Computed properties of NbPtS2Se2 (C2/m)

NbPtS2Se2 was derived from VPtS2Se2 (C2/m; itself made from PtSe2 by substitution) by replacing V by Nb.

Method
Our DFT code relaxed the cell in rVV10, with our DFT code's soft PAW datasets, plane waves to 420 eV, Gaussian smearing of 0.1 eV.

Computing times, on virtual CPUs of a shared Intel Xeon (Granite Rapids) server
Method | k-points | One run
rVV10 (our DFT code) | 10×7×10 | 3.6 min on 1 CPU
r2SCAN (VASP) | 10×7×10 | not given
One run is the wall time to compute the 6-atom cell from scratch, at fixed geometry with those k-points, plus any analysis of its bands, orbitals and charges, which differs between methods.

A machine-learned potential finds that this structure, once disturbed, distorts and gains at least 60 meV per atom. The density of states is a broadened average over interpolated bands, and can be 20% or more from the value at the Fermi level itself. The formation energy's elemental references include the S8 molecule. The geometry comes from the rVV10 functional, which tends to make lattice constants too large, by up to about 3%.

Structure
data_NbPtS2Se2
_symmetry_space_group_name_H-M 'C2/m'
_symmetry_Int_Tables_number 12
_cell_length_a 13.018
_cell_length_b 3.62
_cell_length_c 6.245
_cell_angle_alpha 90
_cell_angle_beta 115.87
_cell_angle_gamma 90
loop_
_atom_site_label
_atom_site_fract_x
_atom_site_fract_y
_atom_site_fract_z
S1 0.6131 0 0.2669
Nb1 0 0.5 0.5
Se1 0.1369 0 0.7948
Pt1 0 0 0

Properties
Formation energy (eV/atom): rVV10 gives −0.544
Volume per atom (Å³): rVV10 gives 22.07
Density of states at E_F (states/eV per atom): rVV10 gives 0.60

It has no band gap in rVV10. Local-orbital LDA in the program SIESTA disagrees on the volume per atom, giving 20.03 Å³.